Crystal record: Li2ThPbSe4 (P2/m)

This crystal was modelled from Li2ThSnSe4 (P2/m) by replacing Sn by Pb.

r2SCAN: meta-GGA DFT (our DFT code), gave the structure
HSE06: hybrid DFT (VASP), at the r2SCAN geometry
PBEsol: plane-wave DFT (our DFT code), relaxed for itself

Computing times, on virtual CPUs of a shared AMD EPYC server
Method | k-points | One run
r2SCAN (our DFT code) | 4×6×4 | 54 s on 1 CPU
PBEsol (our DFT code) | 4×6×4 | 36 s on 1 CPU
r2SCAN+SOC (our DFT code) | 4×6×4 | 45 s on 2 CPUs
TASK (VASP) | 4×6×4 | not given
HSE06 (VASP) | 2×3×2 | not given
One run is the wall time to compute the 8-atom cell from scratch, at fixed geometry with those k-points, plus any analysis of its bands, orbitals and charges, which differs between methods.

Spin-orbit coupling is left out of the properties listed below, though the crystal holds Pb and Th.

The crystal is monoclinic, P2/m (No. 10), with a = 6.935 Å, b = 4.248 Å, c = 7.387 Å, β = 109.9°. Its sites are Li 1a (0, 0, 0), 1f (0, 1/2, 1/2); Se 2m (0.758, 0, 0.240), 2n (0.239, 1/2, 0.231); Pb 1g (1/2, 0, 1/2); Th 1e (1/2, 1/2, 0). Li has 6 Se at 2.83 to 2.99 Å; Th has 6 Se at 2.88 to 2.95 Å; Pb has 6 Se at 3.04 to 3.05 Å.

Property | Method and value
Band gap (eV) | r2SCAN gives 1.61, HSE06 gives 1.85, PBEsol gives 1.13
Formation energy (eV/atom) | r2SCAN gives −1.442, PBEsol gives −1.228
Volume per atom (Å³) | r2SCAN gives 25.58, PBEsol gives 24.45
Mean static permittivity | PBEsol gives 29.8
Bulk modulus (GPa) | PBEsol gives 39
Harmonic-mean electron mass (m_e) | r2SCAN gives 0.856, PBEsol gives 0.746

In r2SCAN the gap is indirect; the valence edge is mainly Se p; the conduction edge is mainly Th d. TASK in the program VASP disagrees on the harmonic-mean electron mass, giving 1.174 m_e. The hybrid TPSSh in the program VASP has no result, as it failed a test of convergence.

At 0 K, r2SCAN finds it unstable, with imaginary vibration at the zone centre (down to 34i cm⁻¹), though PBEsol finds no imaginary vibration at the zone centre.